Relaxed structures: BAs

In BAs, one B atom in 27 was replaced by Li or Ni. All runs used one cell of 54 atoms, in which the atoms and the lattice relaxed.

BAs (F-43m), relaxed in CAM-B3LYP:
{"group": "F-43m", "cell": {"a": 4.777}, "sites": [["As", "4d", 0.25, 0.25, 0.75], ["B", "4a", 0, 0, 0]]}

Li substituting for B in BAs (F-43m), 1 in 27, relaxed in r2SCAN:
{"group": "F-43m", "cell": {"a": 14.417}, "sites": [["As", "4d", 0.25, 0.25, 0.75], ["As", "16e", 0.0833, 0.0833, 0.4167], ["As", "16e", 0.089, 0.089, 0.089], ["As", "24g", 0.0831, 0.25, 0.25], ["As", "48h", 0.0832, 0.0832, 0.7502], ["B", "16e", 0.1665, 0.1665, 0.6665], ["B", "16e", 0.1666, 0.1666, 0.3334], ["B", "24f", 0, 0, 0.3332], ["B", "48h", 0.0007, 0.1674, 0.1674], ["Li", "4a", 0, 0, 0]]}

Li substituting for B in BAs (F-43m), 1 in 27, relaxed in PBEsol:
{"group": "F-43m", "cell": {"a": 14.366}, "sites": [["As", "4d", 0.25, 0.25, 0.75], ["As", "16e", 0.0833, 0.0833, 0.4167], ["As", "16e", 0.0889, 0.0889, 0.0889], ["As", "24g", 0.0831, 0.25, 0.25], ["As", "48h", 0.0832, 0.0832, 0.7502], ["B", "16e", 0.1665, 0.1665, 0.6665], ["B", "16e", 0.1666, 0.1666, 0.3334], ["B", "24f", 0, 0, 0.3332], ["B", "48h", 0.0005, 0.1674, 0.1674], ["Li", "4a", 0, 0, 0]]}

Ni substituting for B in BAs (F-43m), 1 in 27, spin-polarized, relaxed in r2SCAN:
{"group": "F-43m", "cell": {"a": 14.409}, "sites": [["As", "4d", 0.25, 0.25, 0.75], ["As", "16e", 0.0833, 0.0833, 0.4167], ["As", "16e", 0.0881, 0.0881, 0.0881], ["As", "24g", 0.0834, 0.25, 0.25], ["As", "48h", 0.0831, 0.0831, 0.7501], ["B", "16e", 0.1665, 0.1665, 0.6665], ["B", "16e", 0.1666, 0.1666, 0.3334], ["B", "24f", 0, 0, 0.3333], ["B", "48h", 0.0002, 0.1674, 0.1674], ["Ni", "4a", 0, 0, 0]]}

Ni substituting for B in BAs (F-43m), 1 in 27, spin-polarized, relaxed in PBEsol:
{"group": "F-43m", "cell": {"a": 14.359}, "sites": [["As", "4d", 0.25, 0.25, 0.75], ["As", "16e", 0.0833, 0.0833, 0.4167], ["As", "16e", 0.0882, 0.0882, 0.0882], ["As", "24g", 0.0835, 0.25, 0.25], ["As", "48h", 0.0831, 0.0831, 0.7501], ["B", "16e", 0.1665, 0.1665, 0.6665], ["B", "16e", 0.1666, 0.1666, 0.3334], ["B", "24f", 0, 0, 0.3333], ["B", "48h", 0.0001, 0.1674, 0.1674], ["Ni", "4a", 0, 0, 0]]}
